Ta2Mo5C3N4 (P-6m2)

The starting structure is that of MoN (P-6m2), with 2/7 of the Mo replaced by Ta and 3/7 of the N replaced by C in one ordered arrangement.

We optimised the atoms and lattice with plane-wave r2SCAN in our DFT code, keeping the symmetry. For comparison we relaxed it with PBEsol (our DFT code), the machine-learned potential PET-MAD-S 1.6 and the hybrid HSE06 (our DFT code).

Computing times, on virtual CPUs of a shared AMD EPYC server
Method | k-points | One run
r2SCAN (our DFT code) | 12×12×2 | 88 s on 1 CPU
r2SCAN (VASP) | 12×12×2 | not given
PBEsol (our DFT code) | 12×12×2 | 56 s on 1 CPU
TASK (VASP) | 12×12×2 | not given
r2SCAN+SOC (our DFT code) | 12×12×2 | 75 s on 4 CPUs
HSE06 (our DFT code) | 11×11×2 | 62 s on 6 CPUs
PET-MAD-S 1.6 | n/a | under 1 s on 1 CPU
One run is the wall time to compute the 14-atom cell from scratch, at fixed geometry with those k-points, plus any analysis of its bands, orbitals and charges, which differs between methods.

The formation energy's elemental references include diamond-cubic C. HSE06 tends to make a metal's bands too wide and its moments too large, so a GGA is often nearer to measurement. The density of states is a broadened average over interpolated bands, and can be 20% or more from the value at the Fermi level itself.

Property | Method and value
Formation energy (eV/atom) | r2SCAN gives −0.412, PBEsol gives −0.452, PET-MAD-S 1.6 gives −0.395, HSE06 gives −0.316
Bulk modulus (GPa) | PBEsol gives 357, PET-MAD-S 1.6 gives 260, HSE06 gives 370
Density of states within 0.4 eV of E_F (states/eV per atom) | r2SCAN gives 0.41, PBEsol gives 0.41, HSE06 gives 0.31
Shear modulus (GPa) | PBEsol gives 206, PET-MAD-S 1.6 gives 139, HSE06 gives 208

At 0 K, PBEsol finds no imaginary vibration at the zone centre.

data_Ta2Mo5C3N4
_symmetry_space_group_name_H-M 'P-6m2'
_symmetry_Int_Tables_number 187
_cell_length_a 2.918
_cell_length_b 2.918
_cell_length_c 19.904
_cell_angle_alpha 90
_cell_angle_beta 90
_cell_angle_gamma 120
loop_
_atom_site_label
_atom_site_fract_x
_atom_site_fract_y
_atom_site_fract_z
C1 0.6667 0.3333 0.349
C2 0.6667 0.3333 0.5
N1 0.6667 0.3333 0.2107
N2 0.6667 0.3333 0.0717
Mo1 0 0 0.2823
Mo2 0 0 0.1406
Mo3 0 0 0
Ta1 0 0 0.4278